Relaxed structures: Sc2AlN3

Biaxial strain was applied to Sc2AlN3 in the (001) plane. Positive strain is tensile. Indices refer to the conventional cell of the ordered crystal (Immm). On the cubic axes of the simpler crystal in which Al and Sc aren't told apart, (001) is of the type {110}. The atoms and the rest of the lattice relaxed, so that the only stress is the imposed one.

Sc2AlN3 (Immm), relaxed in r2SCAN (VASP):
{"group": "Immm", "cell": {"a": 3.071, "b": 4.446, "c": 9.208}, "sites": [["Al", "2a", 0, 0, 0], ["N", "2d", 0, 0.5, 0], ["N", "4j", 0, 0.5, 0.3454], ["Sc", "4i", 0, 0, 0.3338]]}

Sc2AlN3 (Immm), relaxed in r2SCAN+rVV10 (VASP):
{"group": "Immm", "cell": {"a": 3.068, "b": 4.437, "c": 9.195}, "sites": [["Al", "2a", 0, 0, 0], ["N", "2d", 0, 0.5, 0], ["N", "4j", 0, 0.5, 0.3454], ["Sc", "4i", 0, 0, 0.3337]]}

Sc2AlN3 (Immm), -3% biaxial strain in the (001) plane, relaxed in r2SCAN (VASP):
{"group": "Immm", "cell": {"a": 2.979, "b": 4.312, "c": 9.341}, "sites": [["Al", "2a", 0, 0, 0], ["N", "2d", 0, 0.5, 0], ["N", "4j", 0, 0.5, 0.3459], ["Sc", "4i", 0, 0, 0.3345]]}

Sc2AlN3 (Immm), -3% biaxial strain in the (001) plane, relaxed in PBEsol (VASP):
{"group": "Immm", "cell": {"a": 2.969, "b": 4.287, "c": 9.297}, "sites": [["Al", "2a", 0, 0, 0], ["N", "2d", 0, 0.5, 0], ["N", "4j", 0, 0.5, 0.3446], ["Sc", "4i", 0, 0, 0.3342]]}

Sc2AlN3 (Immm), -3% biaxial strain in the (001) plane, relaxed in r2SCAN+rVV10 (VASP):
{"group": "Immm", "cell": {"a": 2.976, "b": 4.304, "c": 9.328}, "sites": [["Al", "2a", 0, 0, 0], ["N", "2d", 0, 0.5, 0], ["N", "4j", 0, 0.5, 0.3458], ["Sc", "4i", 0, 0, 0.3344]]}

Sc2AlN3 (Immm), -3% biaxial strain in the (001) plane, relaxed in LDA (SIESTA):
{"group": "Immm", "cell": {"a": 2.949, "b": 4.246, "c": 9.222}, "sites": [["Al", "2a", 0, 0, 0], ["N", "2d", 0, 0.5, 0], ["N", "4j", 0, 0.5, 0.3441], ["Sc", "4i", 0, 0, 0.3341]]}

Sc2AlN3 (Immm), -1.5% biaxial strain in the (001) plane, relaxed in r2SCAN (VASP):
{"group": "Immm", "cell": {"a": 3.025, "b": 4.379, "c": 9.27}, "sites": [["Al", "2a", 0, 0, 0], ["N", "2d", 0, 0.5, 0], ["N", "4j", 0, 0.5, 0.3457], ["Sc", "4i", 0, 0, 0.3342]]}

Sc2AlN3 (Immm), -1.5% biaxial strain in the (001) plane, relaxed in PBEsol (VASP):
{"group": "Immm", "cell": {"a": 3.015, "b": 4.353, "c": 9.223}, "sites": [["Al", "2a", 0, 0, 0], ["N", "2d", 0, 0.5, 0], ["N", "4j", 0, 0.5, 0.3444], ["Sc", "4i", 0, 0, 0.3339]]}

Sc2AlN3 (Immm), -1.5% biaxial strain in the (001) plane, relaxed in r2SCAN+rVV10 (VASP):
{"group": "Immm", "cell": {"a": 3.022, "b": 4.371, "c": 9.258}, "sites": [["Al", "2a", 0, 0, 0], ["N", "2d", 0, 0.5, 0], ["N", "4j", 0, 0.5, 0.3456], ["Sc", "4i", 0, 0, 0.3341]]}

Sc2AlN3 (Immm), -1.5% biaxial strain in the (001) plane, relaxed in LDA (SIESTA):
{"group": "Immm", "cell": {"a": 2.994, "b": 4.311, "c": 9.149}, "sites": [["Al", "2a", 0, 0, 0], ["N", "2d", 0, 0.5, 0], ["N", "4j", 0, 0.5, 0.3439], ["Sc", "4i", 0, 0, 0.3338]]}

Sc2AlN3 (Immm), +1.5% biaxial strain in the (001) plane, relaxed in r2SCAN (VASP):
{"group": "Immm", "cell": {"a": 3.118, "b": 4.512, "c": 9.154}, "sites": [["Al", "2a", 0, 0, 0], ["N", "2d", 0, 0.5, 0], ["N", "4j", 0, 0.5, 0.3452], ["Sc", "4i", 0, 0, 0.3335]]}

Sc2AlN3 (Immm), +1.5% biaxial strain in the (001) plane, relaxed in PBEsol (VASP):
{"group": "Immm", "cell": {"a": 3.107, "b": 4.486, "c": 9.1}, "sites": [["Al", "2a", 0, 0, 0], ["N", "2d", 0, 0.5, 0], ["N", "4j", 0, 0.5, 0.344], ["Sc", "4i", 0, 0, 0.3332]]}

Sc2AlN3 (Immm), +1.5% biaxial strain in the (001) plane, relaxed in r2SCAN+rVV10 (VASP):
{"group": "Immm", "cell": {"a": 3.114, "b": 4.504, "c": 9.14}, "sites": [["Al", "2a", 0, 0, 0], ["N", "2d", 0, 0.5, 0], ["N", "4j", 0, 0.5, 0.3451], ["Sc", "4i", 0, 0, 0.3334]]}

Sc2AlN3 (Immm), +1.5% biaxial strain in the (001) plane, relaxed in LDA (SIESTA):
{"group": "Immm", "cell": {"a": 3.085, "b": 4.443, "c": 9.027}, "sites": [["Al", "2a", 0, 0, 0], ["N", "2d", 0, 0.5, 0], ["N", "4j", 0, 0.5, 0.3435], ["Sc", "4i", 0, 0, 0.3331]]}

Sc2AlN3 (Immm), +3% biaxial strain in the (001) plane, relaxed in r2SCAN (VASP):
{"group": "Immm", "cell": {"a": 3.164, "b": 4.579, "c": 9.106}, "sites": [["Al", "2a", 0, 0, 0], ["N", "2d", 0, 0.5, 0], ["N", "4j", 0, 0.5, 0.3449], ["Sc", "4i", 0, 0, 0.3332]]}

Sc2AlN3 (Immm), +3% biaxial strain in the (001) plane, relaxed in PBEsol (VASP):
{"group": "Immm", "cell": {"a": 3.152, "b": 4.552, "c": 9.049}, "sites": [["Al", "2a", 0, 0, 0], ["N", "2d", 0, 0.5, 0], ["N", "4j", 0, 0.5, 0.3437], ["Sc", "4i", 0, 0, 0.3329]]}

Sc2AlN3 (Immm), +3% biaxial strain in the (001) plane, relaxed in r2SCAN+rVV10 (VASP):
{"group": "Immm", "cell": {"a": 3.16, "b": 4.57, "c": 9.091}, "sites": [["Al", "2a", 0, 0, 0], ["N", "2d", 0, 0.5, 0], ["N", "4j", 0, 0.5, 0.3448], ["Sc", "4i", 0, 0, 0.3331]]}

Sc2AlN3 (Immm), +3% biaxial strain in the (001) plane, relaxed in LDA (SIESTA):
{"group": "Immm", "cell": {"a": 3.131, "b": 4.508, "c": 8.977}, "sites": [["Al", "2a", 0, 0, 0], ["N", "2d", 0, 0.5, 0], ["N", "4j", 0, 0.5, 0.3432], ["Sc", "4i", 0, 0, 0.3328]]}

Sc2AlN3 (Immm), +3% biaxial strain in the (001) plane, other dimensions held, relaxed in r2SCAN (VASP):
{"group": "Immm", "cell": {"a": 3.164, "b": 4.579, "c": 9.208}, "sites": [["Al", "2a", 0, 0, 0], ["N", "2d", 0, 0.5, 0], ["N", "4j", 0, 0.5, 0.3449], ["Sc", "4i", 0, 0, 0.3337]]}

Sc2AlN3 (Immm), +3% biaxial strain in the (001) plane, other dimensions held, relaxed in PBEsol (VASP):
{"group": "Immm", "cell": {"a": 3.152, "b": 4.552, "c": 9.157}, "sites": [["Al", "2a", 0, 0, 0], ["N", "2d", 0, 0.5, 0], ["N", "4j", 0, 0.5, 0.3437], ["Sc", "4i", 0, 0, 0.3333]]}

Sc2AlN3 (Immm), +3% biaxial strain in the (001) plane, other dimensions held, relaxed in r2SCAN+rVV10 (VASP):
{"group": "Immm", "cell": {"a": 3.16, "b": 4.57, "c": 9.195}, "sites": [["Al", "2a", 0, 0, 0], ["N", "2d", 0, 0.5, 0], ["N", "4j", 0, 0.5, 0.3448], ["Sc", "4i", 0, 0, 0.3336]]}

Sc2AlN3 (Immm), +3% biaxial strain in the (001) plane, other dimensions held, relaxed in LDA (SIESTA):
{"group": "Immm", "cell": {"a": 3.131, "b": 4.508, "c": 9.085}, "sites": [["Al", "2a", 0, 0, 0], ["N", "2d", 0, 0.5, 0], ["N", "4j", 0, 0.5, 0.3431], ["Sc", "4i", 0, 0, 0.3332]]}
